Relaxed structures: Pt3AgCu8

In Pt3AgCu8, one Cu atom in 32 (site 4 of 5) was replaced by Cd or Au. All runs used one cell of 48 atoms, in which the atoms and the lattice relaxed.

Cd substituting for Cu (site 4 of 5) in Pt3AgCu8 (Pmmm), 1 in 32, relaxed in r2SCAN:
{"group": "Fmm2", "cell": {"a": 7.557, "b": 14.633, "c": 22.782}, "sites": [["Ag", "16e", 0.2485, 0.1251, 0.3742], ["Cd", "4a", 0, 0, 0.044], ["Cu", "4a", 0, 0, 0.2056], ["Cu", "4a", 0, 0, 0.3743], ["Cu", "4a", 0, 0, 0.544], ["Cu", "4a", 0, 0, 0.7063], ["Cu", "4a", 0, 0, 0.8757], ["Cu", "8b", 0.25, 0.25, 0.1264], ["Cu", "8b", 0.25, 0.25, 0.286], ["Cu", "8b", 0.25, 0.25, 0.463], ["Cu", "8c", 0, 0.2482, 0.7074], ["Cu", "8c", 0, 0.2487, 0.0444], ["Cu", "8c", 0, 0.2497, 0.3731], ["Cu", "8d", 0.2443, 0, 0.4613], ["Cu", "8d", 0.2454, 0, 0.6276], ["Cu", "8d", 0.2494, 0, 0.2857], ["Cu", "16e", 0.2453, 0.1293, 0.5442], ["Cu", "16e", 0.2486, 0.1252, 0.7066], ["Pt", "8c", 0, 0.1239, 0.7869], ["Pt", "8c", 0, 0.1247, 0.2857], ["Pt", "8c", 0, 0.1256, 0.6253], ["Pt", "8c", 0, 0.1263, 0.4633], ["Pt", "8c", 0, 0.1286, 0.1278], ["Pt", "8c", 0, 0.1292, 0.961]]}

Cd substituting for Cu (site 4 of 5) in Pt3AgCu8 (Pmmm), 1 in 32, relaxed in PBEsol:
{"group": "Fmm2", "cell": {"a": 7.516, "b": 14.557, "c": 22.654}, "sites": [["Ag", "16e", 0.2485, 0.1251, 0.6258], ["Cd", "4a", 0, 0, 0.9561], ["Cu", "4a", 0, 0, 0.1244], ["Cu", "4a", 0, 0, 0.2936], ["Cu", "4a", 0, 0, 0.4561], ["Cu", "4a", 0, 0, 0.6256], ["Cu", "4a", 0, 0, 0.7942], ["Cu", "8b", 0.25, 0.25, 0.0374], ["Cu", "8b", 0.25, 0.25, 0.2137], ["Cu", "8b", 0.25, 0.25, 0.3737], ["Cu", "8c", 0, 0.2483, 0.2925], ["Cu", "8c", 0, 0.2488, 0.9558], ["Cu", "8c", 0, 0.2497, 0.6268], ["Cu", "8d", 0.2448, 0, 0.5389], ["Cu", "8d", 0.2457, 0, 0.3725], ["Cu", "8d", 0.2494, 0, 0.7139], ["Cu", "16e", 0.2456, 0.1291, 0.4559], ["Cu", "16e", 0.2486, 0.1252, 0.2933], ["Pt", "8c", 0, 0.1239, 0.2129], ["Pt", "8c", 0, 0.1247, 0.714], ["Pt", "8c", 0, 0.1256, 0.3747], ["Pt", "8c", 0, 0.1262, 0.537], ["Pt", "8c", 0, 0.1285, 0.8722], ["Pt", "8c", 0, 0.1291, 0.0392]]}

Au substituting for Cu (site 4 of 5) in Pt3AgCu8 (Pmmm), 1 in 32, relaxed in r2SCAN:
{"group": "Fmm2", "cell": {"a": 7.522, "b": 14.673, "c": 22.793}, "sites": [["Ag", "16e", 0.2482, 0.1249, 0.3742], ["Au", "4a", 0, 0, 0.0439], ["Cu", "4a", 0, 0, 0.2059], ["Cu", "4a", 0, 0, 0.3747], ["Cu", "4a", 0, 0, 0.5441], ["Cu", "4a", 0, 0, 0.7061], ["Cu", "4a", 0, 0, 0.8753], ["Cu", "8b", 0.25, 0.25, 0.1261], ["Cu", "8b", 0.25, 0.25, 0.286], ["Cu", "8b", 0.25, 0.25, 0.4632], ["Cu", "8c", 0, 0.2481, 0.7071], ["Cu", "8c", 0, 0.2498, 0.3735], ["Cu", "8c", 0, 0.2499, 0.5444], ["Cu", "8d", 0.2478, 0, 0.4619], ["Cu", "8d", 0.2482, 0, 0.6271], ["Cu", "8d", 0.2493, 0, 0.2857], ["Cu", "16e", 0.2482, 0.1284, 0.5443], ["Cu", "16e", 0.2485, 0.125, 0.7065], ["Pt", "8c", 0, 0.1241, 0.7867], ["Pt", "8c", 0, 0.125, 0.6252], ["Pt", "8c", 0, 0.125, 0.2857], ["Pt", "8c", 0, 0.1253, 0.4635], ["Pt", "8c", 0, 0.1292, 0.1281], ["Pt", "8c", 0, 0.1303, 0.9608]]}

Au substituting for Cu (site 4 of 5) in Pt3AgCu8 (Pmmm), 1 in 32, relaxed in PBEsol:
{"group": "Fmm2", "cell": {"a": 7.489, "b": 14.584, "c": 22.66}, "sites": [["Ag", "16e", 0.2484, 0.1249, 0.3742], ["Au", "4a", 0, 0, 0.0439], ["Cu", "4a", 0, 0, 0.206], ["Cu", "4a", 0, 0, 0.3747], ["Cu", "4a", 0, 0, 0.5439], ["Cu", "4a", 0, 0, 0.7062], ["Cu", "4a", 0, 0, 0.8753], ["Cu", "8b", 0.25, 0.25, 0.1261], ["Cu", "8b", 0.25, 0.25, 0.2864], ["Cu", "8b", 0.25, 0.25, 0.4628], ["Cu", "8c", 0, 0.2482, 0.7073], ["Cu", "8c", 0, 0.2497, 0.3735], ["Cu", "8c", 0, 0.25, 0.5443], ["Cu", "8d", 0.2479, 0, 0.4617], ["Cu", "8d", 0.2482, 0, 0.6269], ["Cu", "8d", 0.2493, 0, 0.2861], ["Cu", "16e", 0.2482, 0.1282, 0.5441], ["Cu", "16e", 0.2486, 0.125, 0.7067], ["Pt", "8c", 0, 0.124, 0.787], ["Pt", "8c", 0, 0.125, 0.286], ["Pt", "8c", 0, 0.1251, 0.6252], ["Pt", "8c", 0, 0.1254, 0.4632], ["Pt", "8c", 0, 0.1291, 0.128], ["Pt", "8c", 0, 0.13, 0.9606]]}
